Relaxed structures: C5H9Cl4Hg2NO2

In C5H9Cl4Hg2NO2, every Cl atom was replaced by F, Br or I. Each began in the structure of C5H9Cl4Hg2NO2, and the atoms and the lattice relaxed within its symmetry.

C5H9Cl4Hg2NO2 (P1), relaxed in HSE06+D3 (VASP):
46
Lattice="7.3067 -0.0044 -0.0321 -1.2203 9.4506 -0.004 -3.1609 -3.8139 9.2369" pbc="T T T"
O 1.319 2.825 0.008
C 1.798 3.975 0.127
H 0.742 5.833 0.232
Hg 0.179 0.318 0.824
H -0.454 3.565 0.895
C 1.018 5.024 0.908
Cl 5.028 6.866 1.224
Cl 4.89 1.992 1.314
H -1.016 5.066 1.33
N -0.233 4.408 1.433
H 2.058 6.58 2.018
C 1.767 5.541 2.149
H 2.682 4.967 2.294
H 0.579 3.2 2.941
C -0.001 4.121 2.877
H 3.89 -0.403 3.013
Cl 0.921 0.395 2.997
C 0.8 5.326 3.313
H -0.955 3.988 3.377
H 0.139 6.187 3.443
H 5.512 -0.579 3.686
C 4.464 -0.401 3.938
H 1.31 5.146 4.258
H 4.991 1.679 4.373
Cl 4.187 4.561 4.527
H 3.296 1.297 4.611
C 4.309 0.904 4.711
H 3.087 6.991 4.724
C 3.972 -1.442 4.919
H 2.887 -1.428 5.024
Cl 0.3 -1.991 6.131
Cl 0.177 2.72 6.113
N 4.552 -0.969 6.211
C 4.589 0.523 6.174
H -1.803 -1.338 6.352
H -1.722 0.848 6.516
Hg -2.311 4.347 6.716
H 3.997 -1.264 7.021
C 3.559 1.073 7.148
O 3.519 2.326 7.284
O 2.816 0.268 7.752
Cl 2.334 5.791 7.821
Hg 1.146 2.67 8.247
Hg 0.875 -1.614 8.376
O -0.259 0.537 8.883
Cl -1.531 4.638 8.913

C5H9Cl4Hg2NO2 (P1), relaxed in r2SCAN+D3(BJ) (our DFT code):
46
Lattice="7.2129 0.0204 -0.0312 -1.1727 9.286 -0.0182 -3.1324 -3.7737 9.1642" pbc="T T T"
C 1.812 3.899 0.087
H 0.731 5.748 0.2
Hg 0.175 0.27 0.821
H -0.446 3.462 0.873
C 1.022 4.94 0.871
Cl 4.837 1.955 1.339
H -1.011 4.958 1.326
Cl 4.972 6.816 1.263
N -0.222 4.304 1.41
H 2.064 6.504 1.98
C 1.777 5.464 2.112
H 2.691 4.889 2.254
H 0.644 3.113 2.905
C 0.037 4.017 2.857
H 3.818 -0.362 2.97
Cl 0.936 0.35 2.996
C 0.811 5.246 3.28
H -0.91 3.861 3.363
H 0.132 6.094 3.393
H 5.439 -0.564 3.65
C 4.392 -0.373 3.894
H 1.324 5.087 4.226
H 4.933 1.703 4.343
Cl 4.134 4.503 4.46
H 3.234 1.327 4.585
H 3.027 6.85 4.65
C 4.246 0.931 4.678
C 3.88 -1.416 4.864
H 2.797 -1.373 4.979
Cl 0.184 2.688 6.031
Cl 0.295 -2.047 6.053
C 4.535 0.536 6.142
N 4.481 -0.965 6.164
H -1.78 -1.367 6.284
H -1.678 0.824 6.478
Hg -2.229 4.3 6.645
H 3.936 -1.268 6.977
C 3.509 1.091 7.119
O 3.478 2.347 7.243
O 2.755 0.299 7.728
Cl 2.305 5.665 7.722
Hg 1.126 2.645 8.198
Hg 0.867 -1.684 8.307
O -0.218 0.511 8.773
Cl -1.448 4.582 8.858
O -1.782 -1.033 9.129

C5H9F4Hg2NO2 (P1), relaxed in rVV10 (our DFT code):
46
Lattice="6.276 0.1513 0.079 -0.8465 8.3818 0.3139 -2.6459 -3.1383 8.9647" pbc="T T T"
C 1.706 3.405 0.535
H 0.562 5.22 0.623
O 1.658 2.183 0.849
Hg 0.323 -0.111 0.859
F 4.765 1.709 1.147
C 0.896 4.436 1.308
H -0.69 2.967 1.416
F 4.41 6.206 1.428
N -0.335 3.812 1.929
H 5.199 4.698 1.976
H 1.91 6.067 2.383
C 1.706 5 2.52
H 2.671 4.487 2.609
H 3.058 0.336 2.737
F 0.833 -0.424 2.813
H 4.755 0.541 3.256
H 0.616 2.567 3.346
C 0.023 3.49 3.361
C 3.727 0.362 3.601
C 0.836 4.712 3.764
H -0.898 3.354 3.93
H 0.162 5.559 3.964
H 3.396 6.614 4.326
C 3.665 -0.928 4.403
H 3.539 2.45 4.36
H 2.628 -1.236 4.583
C 3.315 1.415 4.634
H 1.445 4.525 4.653
H 2.232 1.349 4.831
F 3.794 4.623 4.824
H -1.021 -0.973 5.764
N 4.254 -0.523 5.756
H -1.166 1.284 5.839
C 4.108 0.987 5.893
F 0.403 -1.778 6.188
F 0.227 2.951 6.415
H 3.74 -0.958 6.546
Hg -1.744 4.387 6.688
C 3.365 1.308 7.18
O 3.256 2.552 7.488
O 2.857 0.377 7.857
Hg 1.045 -1.463 8.234
F 2.464 5.467 8.184
Hg 1.006 2.908 8.401
O -0.168 0.714 8.575
F -0.938 4.566 8.728

C5H9F4Hg2NO2 (P1), relaxed in r2SCAN+D3(BJ) (our DFT code):
46
Lattice="6.2877 0.1708 0.0583 -0.8219 8.3412 0.2954 -2.6886 -3.1502 8.8353" pbc="T T T"
C 1.713 3.39 0.493
H 0.583 5.199 0.591
Hg 0.318 -0.099 0.84
O 1.611 2.173 0.755
F 4.752 1.735 1.091
C 0.909 4.412 1.266
H -0.659 2.964 1.357
F 4.447 6.189 1.369
N -0.309 3.791 1.876
H 5.244 4.688 1.914
H 1.936 6.014 2.344
C 1.722 4.955 2.472
H 3.085 0.313 2.65
H 2.675 4.433 2.556
F 0.835 -0.396 2.746
H 4.764 0.489 3.196
H 0.641 2.538 3.261
C 0.049 3.452 3.289
C 3.733 0.34 3.52
C 0.853 4.666 3.703
H -0.862 3.307 3.858
H 0.18 5.504 3.899
H 3.574 2.429 4.237
C 3.627 -0.922 4.342
H 3.354 6.56 4.268
H 2.586 -1.191 4.52
C 3.326 1.41 4.522
H 1.452 4.478 4.59
H 2.248 1.365 4.704
F 3.845 4.608 4.741
H -1.079 -0.978 5.697
N 4.219 -0.508 5.672
C 4.088 0.99 5.789
H -1.201 1.256 5.771
F 0.351 -1.748 6.135
F 0.192 2.922 6.361
H 3.713 -0.922 6.466
Hg -1.75 4.363 6.589
C 3.329 1.333 7.051
O 3.218 2.568 7.323
O 2.818 0.417 7.727
Hg 1.031 -1.46 8.102
F 2.472 5.445 8.059
Hg 0.986 2.872 8.28
O -0.161 0.696 8.467
F -0.972 4.54 8.56

C5H9Br4Hg2NO2 (P1), relaxed in r2SCAN+D3(BJ) (our DFT code):
46
Lattice="7.4244 -0.0163 -0.0314 -1.255 9.6061 -0.0701 -3.2035 -3.9363 9.4303" pbc="T T T"
C 1.845 4.028 0.006
H 0.78 5.89 0.149
Hg 0.16 0.321 0.808
H -0.354 3.558 0.847
C 1.067 5.07 0.807
H -0.987 5.059 1.184
N -0.184 4.439 1.343
Br 5.105 6.993 1.332
Br 4.877 2.048 1.434
H 2.199 6.586 1.891
C 1.83 5.575 2.047
H 2.693 4.934 2.228
C 0.014 4.248 2.818
H 0.58 3.326 2.95
Br 0.972 0.486 3.102
H 4.01 -0.452 3.194
C 0.826 5.468 3.194
H 0.185 6.352 3.238
H -0.956 4.162 3.299
H 5.615 -0.604 3.921
C 4.556 -0.444 4.136
H 1.305 5.34 4.163
Br 4.149 4.498 4.528
H 5.021 1.65 4.587
H 3.331 1.222 4.798
H 3.152 7.096 4.842
C 4.353 0.857 4.911
C 4.044 -1.5 5.093
H 2.957 -1.499 5.16
Br 0.296 -2.128 6.144
Br 0.206 2.671 6.119
N 4.569 -1.023 6.419
C 4.623 0.477 6.38
H -1.914 -1.39 6.603
H -1.802 0.802 6.721
Hg -2.352 4.307 6.825
H 3.975 -1.31 7.205
C 3.589 1.045 7.347
O 3.563 2.301 7.461
Br 2.266 5.773 7.823
O 2.827 0.256 7.952
Hg 1.183 2.603 8.409
Hg 0.853 -1.725 8.529
O -0.251 0.471 8.968
Br -1.527 4.675 9.144
O -1.843 -1.056 9.303

C5H9I4Hg2NO2 (P1), relaxed in rVV10 (our DFT code):
46
Lattice="7.7496 -0.0359 0.0049 -1.3348 10.1047 -0.0529 -3.2867 -4.1032 9.9241" pbc="T T T"
H 0.829 6.124 0.189
Hg 0.232 0.374 0.8
C 1.129 5.261 0.8
H -0.215 3.674 0.897
H -0.969 5.163 1.077
N -0.135 4.61 1.339
I 4.892 2.252 1.614
I 5.345 7.328 1.615
H 2.397 6.676 1.884
C 1.922 5.704 2.05
H 2.72 4.977 2.26
C -0.019 4.544 2.852
H 0.453 3.584 3.096
C 0.889 5.723 3.189
H 0.318 6.663 3.188
I 1.038 0.704 3.332
H -1.022 4.585 3.288
H 4.288 -0.419 3.616
H 1.349 5.6 4.177
H 5.893 -0.494 4.378
C 4.816 -0.396 4.578
I 4.289 4.707 4.77
H 5.152 1.733 5.048
H 3.477 1.2 5.245
H 3.469 7.622 5.303
C 4.526 0.892 5.367
H 3.245 -1.605 5.503
C 4.338 -1.503 5.512
I 0.362 -2.135 6.317
I 0.346 2.717 6.436
C 4.811 0.523 6.842
N 4.721 -0.995 6.892
H -1.918 0.843 7.124
H -2.124 -1.363 7.186
Hg -2.401 4.429 7.22
H 4.016 -1.238 7.614
C 3.802 1.121 7.836
O 3.829 2.386 7.982
I 2.305 6.069 8.204
O 2.998 0.342 8.431
Hg 0.883 -1.712 8.937
Hg 1.339 2.666 8.971
O -0.296 0.533 9.368
O -1.924 -1.004 9.673
C -1.408 0.141 9.847
I -1.538 4.917 9.754

C5H9I4Hg2NO2 (P1), relaxed in r2SCAN+D3(BJ) (our DFT code):
46
Lattice="7.7795 -0.0539 -0.05 -1.3626 10.18 -0.0026 -3.3599 -4.0851 9.9475" pbc="T T T"
H 0.848 6.125 0.191
Hg 0.24 0.347 0.748
C 1.142 5.264 0.793
H -0.167 3.679 0.893
H -0.939 5.141 1.031
N -0.109 4.614 1.318
I 4.955 2.25 1.542
I 5.377 7.295 1.474
H 2.427 6.644 1.873
C 1.924 5.696 2.04
H 2.689 4.95 2.271
C -0.02 4.574 2.819
H 0.451 3.627 3.086
C 0.875 5.752 3.146
H 0.311 6.687 3.102
I 1.006 0.665 3.231
H -1.022 4.617 3.237
H 4.302 -0.4 3.657
H 1.306 5.659 4.143
H 5.871 -0.452 4.471
C 4.794 -0.361 4.627
I 4.329 4.774 4.802
H 5.073 1.768 5.078
H 3.421 1.198 5.262
C 4.47 0.92 5.392
H 3.391 7.752 5.412
H 3.209 -1.548 5.517
C 4.295 -1.452 5.553
I 0.282 -2.048 6.421
I 0.257 2.769 6.468
N 4.646 -0.937 6.924
C 4.746 0.564 6.861
H -2.019 0.9 7.198
H -2.251 -1.288 7.299
Hg -2.529 4.492 7.294
H 3.928 -1.161 7.626
C 3.74 1.178 7.831
O 3.758 2.432 7.937
I 2.255 6.163 8.234
O 2.95 0.414 8.437
Hg 1.293 2.684 8.915
Hg 0.802 -1.613 8.976
O -0.356 0.571 9.418
O -1.968 -0.956 9.692
I -1.647 4.955 9.758
C -1.461 0.176 9.873

C5H9Br4Hg2NO2 (P1), held on the lattice of C5H9Cl4Hg2NO2, relaxed in HSE06+D3 (VASP):
46
Lattice="7.3117 -0.0075 -0.0302 -1.225 9.4581 0.0075 -3.1591 -3.8037 9.2366" pbc="T T T"
C 1.786 3.999 0.081
H 0.686 5.826 0.205
Hg 0.168 0.326 0.835
H -0.386 3.503 0.916
C 1.001 5.028 0.877
H -1.026 4.983 1.322
Br 4.777 2.028 1.443
N -0.211 4.37 1.432
Br 5.021 6.916 1.439
H 2.051 6.612 1.94
C 1.759 5.577 2.093
H 2.672 5.002 2.241
C 0.044 4.143 2.879
H 3.955 -0.378 3.037
H 0.659 3.248 2.967
Br 0.976 0.491 3.128
C 0.803 5.389 3.266
H -0.903 3.995 3.389
H 0.121 6.237 3.355
H 5.553 -0.594 3.755
C 4.502 -0.397 3.977
H 1.315 5.262 4.218
Br 4.106 4.51 4.426
H 5.075 1.658 4.453
H 3.362 1.328 4.633
H 3.063 7.001 4.745
C 4.358 0.902 4.76
C 3.959 -1.437 4.927
H 2.871 -1.406 4.987
Br 0.306 -2.011 5.96
Br 0.234 2.686 6.028
N 4.492 -0.988 6.244
C 4.588 0.498 6.222
H -1.889 -1.389 6.422
H -1.724 0.787 6.585
Hg -2.256 4.291 6.703
H 3.892 -1.263 7.028
C 3.564 1.075 7.184
O 3.562 2.326 7.33
Br 2.229 5.749 7.741
O 2.787 0.292 7.773
Hg 0.834 -1.603 8.342
Hg 1.187 2.659 8.321
O -0.271 0.576 8.839
Br -1.493 4.701 9.036
O -1.853 -0.951 9.176

C5H9Br4Hg2NO2 (P1), held on the lattice of C5H9Cl4Hg2NO2, relaxed in rVV10 (our DFT code):
46
Lattice="7.2314 0.0186 -0.0149 -1.1781 9.2955 -0.0075 -3.1186 -3.7633 9.1865" pbc="T T T"
C 1.779 3.918 0.035
H 0.67 5.761 0.177
C 0.994 4.952 0.843
Hg 0.173 0.321 0.878
H -0.419 3.401 0.91
H -1.056 4.903 1.304
N -0.231 4.283 1.414
Br 4.698 2.025 1.516
Br 4.978 6.865 1.576
H 2.083 6.533 1.907
C 1.767 5.499 2.067
H 2.673 4.899 2.221
C 0.029 4.081 2.887
H 3.955 -0.347 2.989
H 0.643 3.178 2.988
Br 1.039 0.495 3.211
C 0.798 5.341 3.249
H 0.118 6.203 3.312
H -0.927 3.945 3.398
H 5.549 -0.593 3.738
C 4.491 -0.381 3.943
H 1.308 5.232 4.211
H 5.092 1.676 4.442
Br 3.983 4.398 4.358
H 3.359 1.367 4.604
C 4.355 0.924 4.74
H 3.05 6.836 4.678
H 2.822 -1.37 4.941
C 3.916 -1.429 4.881
Br 0.321 -2.094 5.824
Br 0.296 2.639 5.935
N 4.468 -1 6.221
C 4.575 0.507 6.215
H -1.822 -1.437 6.365
H -1.649 0.76 6.57
Hg -2.14 4.251 6.622
H 3.871 -1.296 7.013
C 3.538 1.081 7.18
O 3.552 2.345 7.349
Br 2.225 5.615 7.666
O 2.729 0.3 7.763
Hg 0.858 -1.684 8.27
Hg 1.184 2.644 8.335
O -0.232 0.543 8.724
Br -1.403 4.631 9.048
O -1.808 -1.014 9.081

C5H9Br4Hg2NO2 (P1), held on the lattice of C5H9Cl4Hg2NO2, relaxed in r2SCAN+D3(BJ) (our DFT code):
46
Lattice="7.2222 0.0122 -0.0316 -1.1847 9.2908 -0.0135 -3.1326 -3.7669 9.1637" pbc="T T T"
C 1.781 3.92 0.036
H 0.663 5.74 0.174
Hg 0.166 0.306 0.828
C 0.993 4.942 0.838
H -0.379 3.39 0.899
H -1.04 4.864 1.292
N -0.213 4.265 1.403
Br 4.708 2.01 1.462
Br 4.974 6.832 1.465
H 2.06 6.522 1.893
C 1.757 5.492 2.053
H 2.659 4.902 2.205
C 0.051 4.059 2.861
H 3.953 -0.354 2.986
H 0.683 3.177 2.954
Br 1.025 0.457 3.108
C 0.793 5.324 3.225
H 0.102 6.167 3.284
H -0.893 3.903 3.371
H 5.526 -0.609 3.75
C 4.474 -0.388 3.939
H 1.298 5.223 4.182
H 5.075 1.654 4.433
Br 4.02 4.414 4.358
H 3.35 1.354 4.583
C 4.337 0.913 4.724
H 2.994 6.846 4.668
C 3.878 -1.418 4.868
H 2.793 -1.344 4.915
Br 0.29 -2.044 5.873
Br 0.263 2.629 5.931
N 4.412 -0.993 6.202
C 4.538 0.498 6.192
H -1.888 -1.433 6.382
H -1.683 0.743 6.569
Hg -2.18 4.227 6.614
H 3.801 -1.265 6.979
C 3.508 1.083 7.143
O 3.517 2.336 7.281
Br 2.199 5.611 7.629
O 2.716 0.315 7.735
Hg 0.83 -1.656 8.261
Hg 1.158 2.609 8.265
O -0.248 0.541 8.728
Br -1.426 4.609 8.968
O -1.819 -1 9.05
